Ir3Al3Si (R-3m)

This crystal was derived from Co3Al3Si (R-3m) by replacing Co by Ir.

r2SCAN: meta-GGA DFT (our DFT code), gave the structure
HSE06: hybrid DFT (our DFT code), relaxed for itself
PBEsol: plane-wave DFT (our DFT code), relaxed for itself
PET-OMat-S: machine-learned potential, relaxed for itself

Computing times, on virtual CPUs of a shared AMD EPYC server
Method | k-points | One run
r2SCAN (our DFT code) | 10×10×10 | 62 s on 1 CPU
r2SCAN (VASP) | 10×10×10 | not given
PBEsol (our DFT code) | 10×10×10 | 34 s on 1 CPU
r2SCAN (our DFT code, second run) | 10×10×10 | 33 s on 1 CPU
HISS (our DFT code) | 8×8×8 | 40 s on 6 CPUs
HSE06 (our DFT code) | 8×8×8 | 36 s on 6 CPUs
PET-OMat-S | n/a | under 1 s on 1 CPU
One run is the wall time to compute the 7-atom cell from scratch, at fixed geometry with those k-points, plus any analysis of its bands, orbitals and charges, which differs between methods.

HSE06 tends to make a metal's bands too wide and its moments too large, so a GGA is often nearer to measurement. The density of states is a broadened average over interpolated bands, and can be 20% or more from the value at the Fermi level itself.

The crystal is trigonal (R-3m). Its primitive cell in POSCAR format:
Ir3Al3Si
1.0
4.139 2.3897 1.7282
-4.139 2.3897 1.7282
0 -4.7793 1.7282
Al Si Ir
3 1 3
Direct
0.5 0.5 0
0 0.5 0.5
0.5 0 0.5
0 0 0
0 0 0.5
0.5 0 0
0 0.5 0

Property | r2SCAN | HSE06 | PBEsol | PET-OMat-S
Formation energy (eV/atom) | −0.735 | −0.821 | −0.664 | −0.670
Volume per atom (Å³) | 14.65 | 14.54 | 14.61 | 15.02
Bulk modulus (GPa) | 214 | 218 | 210 | 187
Density of states at E_F (states/eV per atom) | 0.42 | 0.36 | 0.44 | n/a
Shear modulus (GPa) | 87 | 86 | 81 | 60
Debye temperature from elasticity (K) | 381 | 379 | 369 | 320
Highest phonon at Γ (cm⁻¹) | n/a | n/a | 394 | 385

It has no band gap in r2SCAN. It has none in HISS or HSE06 either. r2SCAN-L in the program VASP has no result, as it failed a test of convergence.

At 0 K, PBEsol finds a vibration that is very soft or unstable.